Relaxed structures: Mg5CdPt4Au2

Hydrostatic pressure was applied to Mg5CdPt4Au2. The atoms and the lattice relaxed at each pressure.

Mg5CdPt4Au2 (I4/mmm), relaxed in LDA (VASP):
{"group": "I4/mmm", "cell": {"a": 4.22, "c": 21.267}, "sites": [["Au", "4d", 0, 0.5, 0.25], ["Cd", "2a", 0, 0, 0], ["Mg", "2b", 0, 0, 0.5], ["Mg", "4e", 0, 0, 0.163], ["Mg", "4e", 0, 0, 0.3372], ["Pt", "8g", 0, 0.5, 0.0852]]}

Mg5CdPt4Au2 (I4/mmm), relaxed in OFR2 (VASP):
{"group": "I4/mmm", "cell": {"a": 4.255, "c": 21.368}, "sites": [["Au", "4d", 0, 0.5, 0.25], ["Cd", "2a", 0, 0, 0], ["Mg", "2b", 0, 0, 0.5], ["Mg", "4e", 0, 0, 0.1628], ["Mg", "4e", 0, 0, 0.3373], ["Pt", "8g", 0, 0.5, 0.0853]]}

Mg5CdPt4Au2 (I4/mmm), relaxed in r2SCAN+rVV10 (our DFT code):
{"group": "I4/mmm", "cell": {"a": 4.272, "c": 21.29}, "sites": [["Au", "4d", 0, 0.5, 0.25], ["Cd", "2a", 0, 0, 0], ["Mg", "2b", 0, 0, 0.5], ["Mg", "4e", 0, 0, 0.1627], ["Mg", "4e", 0, 0, 0.3374], ["Pt", "8g", 0, 0.5, 0.085]]}

Mg5CdPt4Au2 (I4/mmm), relaxed in HSEsol (our DFT code):
{"group": "I4/mmm", "cell": {"a": 4.248, "c": 21.34}, "sites": [["Au", "4d", 0, 0.5, 0.25], ["Cd", "2a", 0, 0, 0], ["Mg", "2b", 0, 0, 0.5], ["Mg", "4e", 0, 0, 0.1619], ["Mg", "4e", 0, 0, 0.3381], ["Pt", "8g", 0, 0.5, 0.0846]]}

Mg5CdPt4Au2 (I4/mmm), relaxed in HSE06 (our DFT code):
{"group": "I4/mmm", "cell": {"a": 4.297, "c": 21.417}, "sites": [["Au", "4d", 0, 0.5, 0.25], ["Cd", "2a", 0, 0, 0], ["Mg", "2b", 0, 0, 0.5], ["Mg", "4e", 0, 0, 0.162], ["Mg", "4e", 0, 0, 0.338], ["Pt", "8g", 0, 0.5, 0.0849]]}

Mg5CdPt4Au2 (I4/mmm), at 5 GPa, relaxed in r2SCAN (our DFT code):
{"group": "I4/mmm", "cell": {"a": 4.242, "c": 21.062}, "sites": [["Au", "4d", 0, 0.5, 0.25], ["Cd", "2a", 0, 0, 0], ["Mg", "2b", 0, 0, 0.5], ["Mg", "4e", 0, 0, 0.1632], ["Mg", "4e", 0, 0, 0.3369], ["Pt", "8g", 0, 0.5, 0.0854]]}

Mg5CdPt4Au2 (I4/mmm), at 5 GPa, relaxed in PBEsol (our DFT code):
{"group": "I4/mmm", "cell": {"a": 4.208, "c": 21.146}, "sites": [["Au", "4d", 0, 0.5, 0.25], ["Cd", "2a", 0, 0, 0], ["Mg", "2b", 0, 0, 0.5], ["Mg", "4e", 0, 0, 0.1632], ["Mg", "4e", 0, 0, 0.3368], ["Pt", "8g", 0, 0.5, 0.0851]]}

Mg5CdPt4Au2 (I4/mmm), at 5 GPa, relaxed in LDA (VASP):
{"group": "I4/mmm", "cell": {"a": 4.18, "c": 20.956}, "sites": [["Au", "4d", 0, 0.5, 0.25], ["Cd", "2a", 0, 0, 0], ["Mg", "2b", 0, 0, 0.5], ["Mg", "4e", 0, 0, 0.1636], ["Mg", "4e", 0, 0, 0.3365], ["Pt", "8g", 0, 0.5, 0.0855]]}

Mg5CdPt4Au2 (I4/mmm), at 5 GPa, relaxed in OFR2 (VASP):
{"group": "I4/mmm", "cell": {"a": 4.209, "c": 21.065}, "sites": [["Au", "4d", 0, 0.5, 0.25], ["Cd", "2a", 0, 0, 0], ["Mg", "2b", 0, 0, 0.5], ["Mg", "4e", 0, 0, 0.1634], ["Mg", "4e", 0, 0, 0.3367], ["Pt", "8g", 0, 0.5, 0.0856]]}

Mg5CdPt4Au2 (I4/mmm), at 5 GPa, relaxed in r2SCAN+rVV10 (our DFT code):
{"group": "I4/mmm", "cell": {"a": 4.224, "c": 21.003}, "sites": [["Au", "4d", 0, 0.5, 0.25], ["Cd", "2a", 0, 0, 0], ["Mg", "2b", 0, 0, 0.5], ["Mg", "4e", 0, 0, 0.1633], ["Mg", "4e", 0, 0, 0.3368], ["Pt", "8g", 0, 0.5, 0.0854]]}

Mg5CdPt4Au2 (I4/mmm), at 5 GPa, relaxed in HSEsol (our DFT code):
{"group": "I4/mmm", "cell": {"a": 4.203, "c": 21.025}, "sites": [["Au", "4d", 0, 0.5, 0.25], ["Cd", "2a", 0, 0, 0], ["Mg", "2b", 0, 0, 0.5], ["Mg", "4e", 0, 0, 0.1627], ["Mg", "4e", 0, 0, 0.3373], ["Pt", "8g", 0, 0.5, 0.0851]]}

Mg5CdPt4Au2 (I4/mmm), at 10 GPa, relaxed in r2SCAN (our DFT code):
{"group": "I4/mmm", "cell": {"a": 4.2, "c": 20.814}, "sites": [["Au", "4d", 0, 0.5, 0.25], ["Cd", "2a", 0, 0, 0], ["Mg", "2b", 0, 0, 0.5], ["Mg", "4e", 0, 0, 0.1638], ["Mg", "4e", 0, 0, 0.3364], ["Pt", "8g", 0, 0.5, 0.0857]]}

Mg5CdPt4Au2 (I4/mmm), at 10 GPa, relaxed in PBEsol (our DFT code):
{"group": "I4/mmm", "cell": {"a": 4.168, "c": 20.884}, "sites": [["Au", "4d", 0, 0.5, 0.25], ["Cd", "2a", 0, 0, 0], ["Mg", "2b", 0, 0, 0.5], ["Mg", "4e", 0, 0, 0.1638], ["Mg", "4e", 0, 0, 0.3364], ["Pt", "8g", 0, 0.5, 0.0854]]}

Mg5CdPt4Au2 (I4/mmm), at 10 GPa, relaxed in LDA (VASP):
{"group": "I4/mmm", "cell": {"a": 4.144, "c": 20.712}, "sites": [["Au", "4d", 0, 0.5, 0.25], ["Cd", "2a", 0, 0, 0], ["Mg", "2b", 0, 0, 0.5], ["Mg", "4e", 0, 0, 0.1641], ["Mg", "4e", 0, 0, 0.336], ["Pt", "8g", 0, 0.5, 0.0858]]}

Mg5CdPt4Au2 (I4/mmm), at 10 GPa, relaxed in OFR2 (VASP):
{"group": "I4/mmm", "cell": {"a": 4.17, "c": 20.811}, "sites": [["Au", "4d", 0, 0.5, 0.25], ["Cd", "2a", 0, 0, 0], ["Mg", "2b", 0, 0, 0.5], ["Mg", "4e", 0, 0, 0.164], ["Mg", "4e", 0, 0, 0.3361], ["Pt", "8g", 0, 0.5, 0.0859]]}

Mg5CdPt4Au2 (I4/mmm), at 10 GPa, relaxed in r2SCAN+rVV10 (our DFT code):
{"group": "I4/mmm", "cell": {"a": 4.184, "c": 20.759}, "sites": [["Au", "4d", 0, 0.5, 0.25], ["Cd", "2a", 0, 0, 0], ["Mg", "2b", 0, 0, 0.5], ["Mg", "4e", 0, 0, 0.1638], ["Mg", "4e", 0, 0, 0.3363], ["Pt", "8g", 0, 0.5, 0.0857]]}

Mg5CdPt4Au2 (I4/mmm), at 10 GPa, relaxed in HSEsol (our DFT code):
{"group": "I4/mmm", "cell": {"a": 4.162, "c": 20.784}, "sites": [["Au", "4d", 0, 0.5, 0.25], ["Cd", "2a", 0, 0, 0], ["Mg", "2b", 0, 0, 0.5], ["Mg", "4e", 0, 0, 0.1632], ["Mg", "4e", 0, 0, 0.3368], ["Pt", "8g", 0, 0.5, 0.0854]]}

Mg5CdPt4Au2 (I4/mmm), at 15 GPa, relaxed in r2SCAN (our DFT code):
{"group": "I4/mmm", "cell": {"a": 4.164, "c": 20.594}, "sites": [["Au", "4d", 0, 0.5, 0.25], ["Cd", "2a", 0, 0, 0], ["Mg", "2b", 0, 0, 0.5], ["Mg", "4e", 0, 0, 0.1642], ["Mg", "4e", 0, 0, 0.336], ["Pt", "8g", 0, 0.5, 0.086]]}

Mg5CdPt4Au2 (I4/mmm), at 15 GPa, relaxed in PBEsol (our DFT code):
{"group": "I4/mmm", "cell": {"a": 4.134, "c": 20.66}, "sites": [["Au", "4d", 0, 0.5, 0.25], ["Cd", "2a", 0, 0, 0], ["Mg", "2b", 0, 0, 0.5], ["Mg", "4e", 0, 0, 0.1642], ["Mg", "4e", 0, 0, 0.336], ["Pt", "8g", 0, 0.5, 0.0857]]}

Mg5CdPt4Au2 (I4/mmm), at 15 GPa, relaxed in LDA (VASP):
{"group": "I4/mmm", "cell": {"a": 4.112, "c": 20.503}, "sites": [["Au", "4d", 0, 0.5, 0.25], ["Cd", "2a", 0, 0, 0], ["Mg", "2b", 0, 0, 0.5], ["Mg", "4e", 0, 0, 0.1645], ["Mg", "4e", 0, 0, 0.3357], ["Pt", "8g", 0, 0.5, 0.0861]]}

Mg5CdPt4Au2 (I4/mmm), at 15 GPa, relaxed in OFR2 (VASP):
{"group": "I4/mmm", "cell": {"a": 4.136, "c": 20.591}, "sites": [["Au", "4d", 0, 0.5, 0.25], ["Cd", "2a", 0, 0, 0], ["Mg", "2b", 0, 0, 0.5], ["Mg", "4e", 0, 0, 0.1644], ["Mg", "4e", 0, 0, 0.3358], ["Pt", "8g", 0, 0.5, 0.0862]]}

Mg5CdPt4Au2 (I4/mmm), at 15 GPa, relaxed in r2SCAN+rVV10 (our DFT code):
{"group": "I4/mmm", "cell": {"a": 4.15, "c": 20.543}, "sites": [["Au", "4d", 0, 0.5, 0.25], ["Cd", "2a", 0, 0, 0], ["Mg", "2b", 0, 0, 0.5], ["Mg", "4e", 0, 0, 0.1642], ["Mg", "4e", 0, 0, 0.3359], ["Pt", "8g", 0, 0.5, 0.0859]]}

Mg5CdPt4Au2 (I4/mmm), at 15 GPa, relaxed in HSEsol (our DFT code):
{"group": "I4/mmm", "cell": {"a": 4.127, "c": 20.574}, "sites": [["Au", "4d", 0, 0.5, 0.25], ["Cd", "2a", 0, 0, 0], ["Mg", "2b", 0, 0, 0.5], ["Mg", "4e", 0, 0, 0.1636], ["Mg", "4e", 0, 0, 0.3364], ["Pt", "8g", 0, 0.5, 0.0857]]}

Mg5CdPt4Au2 (I4/mmm), at 15 GPa, relaxed in HSE06 (our DFT code):
{"group": "I4/mmm", "cell": {"a": 4.161, "c": 20.658}, "sites": [["Au", "4d", 0, 0.5, 0.25], ["Cd", "2a", 0, 0, 0], ["Mg", "2b", 0, 0, 0.5], ["Mg", "4e", 0, 0, 0.1637], ["Mg", "4e", 0, 0, 0.3363], ["Pt", "8g", 0, 0.5, 0.0859]]}
